Relaxed structures: Ir2PtCoSi4

In Ir2PtCoSi4, every Co atom was replaced by Ru or Pd. Each began in the structure of Ir2PtCoSi4, and the atoms and the lattice relaxed within its symmetry.

Ir2PtPdSi4 (Pm), relaxed in PBEsol (VASP):
{"group": "Pm", "cell": {"a": 5.419, "b": 3.535, "c": 6.04, "beta": 90.62}, "sites": [["Ir", "1a", 0.4972, 0, 0.6972], ["Ir", "1b", 0.5014, 0.5, 0.2993], ["Pd", "1a", 0.9973, 0, 0.8037], ["Pt", "1b", 0.0014, 0.5, 0.2013], ["Si", "1a", 0.3334, 0, 0.0761], ["Si", "1a", 0.8072, 0, 0.4184], ["Si", "1b", 0.1957, 0.5, 0.5828], ["Si", "1b", 0.6665, 0.5, 0.9213]]}

Ir2PtPdSi4 (Pm), held on the lattice of Ir2PtCoSi4, relaxed in PBEsol (VASP):
{"group": "Pm", "cell": {"a": 5.375, "b": 3.351, "c": 6.082, "beta": 90.07}, "sites": [["Ir", "1a", 0.4953, 0, 0.6976], ["Ir", "1b", 0.5041, 0.5, 0.3014], ["Pd", "1a", 0.9948, 0, 0.8055], ["Pt", "1b", 0.0045, 0.5, 0.1957], ["Si", "1a", 0.3319, 0, 0.0707], ["Si", "1a", 0.8116, 0, 0.4266], ["Si", "1b", 0.1903, 0.5, 0.575], ["Si", "1b", 0.6676, 0.5, 0.9276]]}
